Relaxed structures: Ge7Si

In Ge7Si, one Si atom in 4 was replaced by B or As. All runs used one cell of 32 atoms, in which the atoms and the lattice relaxed.

Ge7Si (R3), relaxed in LDA (GPAW):
{"group": "R3", "cell": {"a": 9.661, "c": 5.944}, "sites": [["Ge", "3a", 0, 0, 0.6975], ["Ge", "9b", 0.0326, 0.2665, 0.7645], ["Ge", "9b", 0.0997, 0.6935, 0.9036], ["Si", "3a", 0, 0, 0.2981]]}

B substituting for Si in Ge7Si (R3), 1 in 4, relaxed in LDA (GPAW):
{"group": "R3", "cell": {"a": 9.555, "c": 23.626}, "sites": [["B", "3a", 0, 0, 0.8265], ["Ge", "3a", 0, 0, 0.1768], ["Ge", "3a", 0, 0, 0.4248], ["Ge", "3a", 0, 0, 0.6711], ["Ge", "3a", 0, 0, 0.9141], ["Ge", "9b", 0.0306, 0.2666, 0.6899], ["Ge", "9b", 0.0323, 0.2678, 0.4415], ["Ge", "9b", 0.0342, 0.2648, 0.9405], ["Ge", "9b", 0.0411, 0.2693, 0.1926], ["Ge", "9b", 0.0872, 0.6781, 0.2241], ["Ge", "9b", 0.0942, 0.6893, 0.9771], ["Ge", "9b", 0.0977, 0.6971, 0.7294], ["Ge", "9b", 0.1294, 0.693, 0.4767], ["Si", "3a", 0, 0, 0.0768], ["Si", "3a", 0, 0, 0.324], ["Si", "3a", 0, 0, 0.5705]]}

As substituting for Si in Ge7Si (R3), 1 in 4, relaxed in LDA (GPAW):
{"group": "R3", "cell": {"a": 9.692, "c": 23.828}, "sites": [["As", "3a", 0, 0, 0.82], ["Ge", "3a", 0, 0, 0.1727], ["Ge", "3a", 0, 0, 0.4256], ["Ge", "3a", 0, 0, 0.6749], ["Ge", "3a", 0, 0, 0.9233], ["Ge", "9b", 0.0297, 0.265, 0.1903], ["Ge", "9b", 0.0318, 0.2664, 0.9407], ["Ge", "9b", 0.0344, 0.2668, 0.6913], ["Ge", "9b", 0.0346, 0.2677, 0.4412], ["Ge", "9b", 0.0885, 0.6923, 0.477], ["Ge", "9b", 0.0994, 0.6911, 0.7253], ["Ge", "9b", 0.1025, 0.6954, 0.976], ["Ge", "9b", 0.1048, 0.6992, 0.2279], ["Si", "3a", 0, 0, 0.0727], ["Si", "3a", 0, 0, 0.3258], ["Si", "3a", 0, 0, 0.5757]]}
